Hexagonal TiVWN3 from first principles

This crystal was modelled from TiNbWN3 (P-6; itself made from NbN by substitution) by replacing Nb by V.

Our DFT code relaxed the cell in r2SCAN, with our DFT code's soft PAW datasets, plane waves to 500 eV, Gaussian smearing of 0.1 eV. That geometry also served for RPA@r2SCAN (VASP). A copy was also relaxed with PBEsol (our DFT code) and the machine-learned potential MACE-MPA-0.

Computing times, on virtual CPUs of a shared AMD EPYC server
Method | k-points | One run
r2SCAN (our DFT code) | 8×8×13 | 33 s on 1 CPU
PBEsol (our DFT code) | 8×8×13 | 24 s on 1 CPU
MS-B86bl (VASP) | 8×8×13 | not given
HSE06 (our DFT code) | 7×7×11 | 64 s on 2 CPUs
RPA@r2SCAN (VASP) | n/a | not given
MACE-MPA-0 | n/a | under 1 s on 1 CPU
One run is the wall time to compute the 6-atom cell from scratch, at fixed geometry with those k-points, plus any analysis of its bands, orbitals and charges, which differs between methods. The RPA's time for a cell covers about twenty starts of its program, on the primitive cell and several k-meshes, which count as one run.

The RPA's numerical error is about 5 meV per atom in a crystal with a clear gap and 15 in one without, or at times three times that, so it doesn't resolve smaller differences. The density of states is a broadened average over interpolated bands, and can be 20% or more from the value at the Fermi level itself.

The crystal is hexagonal, P-6 (No. 174), with a = 4.874 Å, c = 2.740 Å. Its sites are N 3j (0.3306, 0.0012, 0); Ti 1d (1/3, 2/3, 1/2); V 1b (0, 0, 1/2); W 1f (2/3, 1/3, 1/2).

At 0 K, PBEsol finds no imaginary vibration in a supercell of 120 atoms.

Property | Method and value
Formation energy (eV/atom) | r2SCAN gives −1.235, PBEsol gives −1.265, RPA@r2SCAN gives −1.097, MACE-MPA-0 gives −0.947
Volume per atom (Å³) | r2SCAN gives 9.39, PBEsol gives 9.24, MACE-MPA-0 gives 9.48
Bulk modulus (GPa) | PBEsol gives 352, MACE-MPA-0 gives 376
Density of states at E_F (states/eV per atom) | r2SCAN gives 0.08, PBEsol gives 0.09
Shear modulus (GPa) | PBEsol gives 268, MACE-MPA-0 gives 177
Debye temperature from elasticity (K) | PBEsol gives 822, MACE-MPA-0 gives 678

It has no band gap in r2SCAN, and the states at the Fermi level are mainly Ti d and V d. It has none in HSE06 either.